Crystal record: V3PtB4 (Pmmm)

The starting structure is a calculated one, made by putting other elements into a structure from the Materials Project or the Crystallography Open Database and relaxing it with the learned potential PET-OMat.

We optimised the atoms and lattice with plane-wave r2SCAN in VASP, keeping the symmetry. We then ran LDA (VASP) on the result. For comparison we relaxed it with the machine-learned potential PET-OMAD-S.

Computing times, on virtual CPUs of a shared Intel Xeon server
Method | k-points | One run
r2SCAN (VASP) | 13×12×5 | not given
r2SCAN (GPAW) | 13×12×5 | 2.3 min on 8 CPUs
LDA (VASP) | 13×12×5 | not given
LAK (VASP) | 13×12×5 | not given
PET-OMAD-S | n/a | under 1 s on 1 CPU
PBEsol+DMFT (w2dynamics) | 12×12×4 | not given
One run is the wall time to compute the 8-atom cell from scratch, at fixed geometry with those k-points, plus any analysis of its bands, orbitals and charges, which differs between methods. DMFT's k-points and times are for primitive cells, which can have fewer atoms, and one run covers its bands and all the iterations of its loop.

The density of states is a broadened average over interpolated bands, and can be 20% or more from the value at the Fermi level itself.

Method | Formation energy (eV/atom) | Volume per atom (Å³) | Bulk modulus (GPa) | Density of states at E_F (states/eV per atom)
r2SCAN | −0.732 | 9.41 | n/a | 0.75
PET-OMAD-S | −0.751 | 9.23 | 257 | n/a
LDA | n/a | n/a | n/a | 0.82

It has no band gap in r2SCAN, and the states at the Fermi level are mainly V d. Dynamical mean-field theory (PBEsol+DMFT in w2dynamics; U = 4.9 eV and J = 0.64 eV on V d) describes the paramagnet at 600 K. Such results depend on U and J. The paramagnet is a Fermi liquid. It has a mass enhancement of 1.3 and no large unscreened d moment.

At 0 K, PET-OMAD-S finds it unstable, with imaginary vibration in a supercell of 32 atoms (down to 64i cm⁻¹).

The crystal is orthorhombic (Pmmm). Its primitive cell in JSON:
{"lattice_angstrom": [[-2.9759, 0.0, 0.0], [0.0, -3.109, 0.0], [0.0, 0.0, 8.1381]], "species": ["B", "B", "B", "B", "V", "V", "V", "Pt"], "fractional": [[0.0, 0.5, 0.2197], [0.0, 0.5, 0.7803], [0.5, 0.5, 0.107], [0.5, 0.5, 0.893], [0.0, 0.0, 0.0], [0.5, 0.0, 0.2946], [0.5, 0.0, 0.7054], [0.0, 0.5, 0.5]]}